Relaxed structures: WO2Cl2

In WO2Cl2, a fraction x of the W atoms was replaced by Mo. Every composition used one cell of 10 atoms with 2 of these sites, and the atoms and the lattice relaxed.

WO2Cl2 (Pmc21), relaxed in LDA (GPAW):
{"group": "Pmc2_1", "cell": {"a": 7.731, "b": 3.818, "c": 7.54}, "sites": [["Cl", "4c", 0.2904, 0.0149, 0.475], ["O", "2a", 0, 0.0072, 0.2411], ["O", "2a", 0, 0.489, 0.4931], ["W", "2a", 0, 0.0562, 0.0095]]}

WO2Cl2 (Pmc21), relaxed in SCAN+rVV10 (VASP):
{"group": "Pmc2_1", "cell": {"a": 7.92, "b": 3.853, "c": 7.65}, "sites": [["Cl", "4c", 0.2852, 0.0201, 0.4751], ["O", "2a", 0, 0.0056, 0.2408], ["O", "2a", 0, 0.4948, 0.4924], ["W", "2a", 0, 0.0489, 0.0103]]}

MoWO4Cl4 (Pm), relaxed in r2SCAN+rVV10 (our DFT code) (doubtful):
{"group": "Pm", "cell": {"a": 3.888, "b": 7.936, "c": 7.672, "beta": 90.07}, "sites": [["Cl", "2c", 0.0197, 0.284, 0.4724], ["Cl", "2c", 0.9747, 0.2831, 0.9743], ["Mo", "1a", 0.0645, 0, 0.0141], ["O", "1a", 0.0103, 0, 0.2397], ["O", "1a", 0.4952, 0, 0.4934], ["O", "1a", 0.5036, 0, 0.994], ["O", "1a", 0.9928, 0, 0.7399], ["W", "1a", 0.9449, 0, 0.5131]]}

MoWO4Cl4 (Pm), relaxed in rVV10 (our DFT code):
{"group": "Pm", "cell": {"a": 3.927, "b": 7.907, "c": 7.759, "beta": 90.07}, "sites": [["Cl", "2c", 0.0196, 0.289, 0.4723], ["Cl", "2c", 0.9746, 0.2879, 0.9746], ["Mo", "1a", 0.063, 0, 0.0137], ["O", "1a", 0.0095, 0, 0.2398], ["O", "1a", 0.495, 0, 0.4933], ["O", "1a", 0.5038, 0, 0.9939], ["O", "1a", 0.9934, 0, 0.7403], ["W", "1a", 0.9468, 0, 0.5128]]}

MoWO4Cl4 (Pm), relaxed in LDA (GPAW):
{"group": "Pm", "cell": {"a": 3.829, "b": 7.675, "c": 7.557, "beta": 90.08}, "sites": [["Cl", "2c", 0.0165, 0.2914, 0.4711], ["Cl", "2c", 0.9771, 0.2901, 0.9739], ["Mo", "1a", 0.0665, 0, 0.0139], ["O", "1a", 0.0106, 0, 0.2404], ["O", "1a", 0.4902, 0, 0.4939], ["O", "1a", 0.5083, 0, 0.995], ["O", "1a", 0.9929, 0, 0.7416], ["W", "1a", 0.9443, 0, 0.5128]]}

MoWO4Cl4 (Pm), relaxed in SCAN+rVV10 (VASP):
{"group": "Pm", "cell": {"a": 3.883, "b": 7.882, "c": 7.667, "beta": 90.09}, "sites": [["Cl", "2c", 0.0191, 0.2857, 0.4725], ["Cl", "2c", 0.9731, 0.2847, 0.9743], ["Mo", "1a", 0.0643, 0, 0.0137], ["O", "1a", 0.0103, 0, 0.2397], ["O", "1a", 0.4951, 0, 0.4932], ["O", "1a", 0.5046, 0, 0.9941], ["O", "1a", 0.9942, 0, 0.7405], ["W", "1a", 0.9472, 0, 0.5127]]}

MoO2Cl2 (Pmc21), relaxed in LDA (GPAW):
{"group": "Pmc2_1", "cell": {"a": 7.623, "b": 3.848, "c": 7.565}, "sites": [["Cl", "4c", 0.2909, 0.0236, 0.4706], ["Mo", "2a", 0, 0.0673, 0.0162], ["O", "2a", 0, 0.0106, 0.2407], ["O", "2a", 0, 0.4928, 0.4958]]}

MoO2Cl2 (Pmc21), relaxed in SCAN+rVV10 (VASP):
{"group": "Pmc2_1", "cell": {"a": 7.844, "b": 3.921, "c": 7.68}, "sites": [["Cl", "4c", 0.285, 0.0243, 0.4716], ["Mo", "2a", 0, 0.0675, 0.0158], ["O", "2a", 0, 0.0105, 0.2395], ["O", "2a", 0, 0.4962, 0.4953]]}
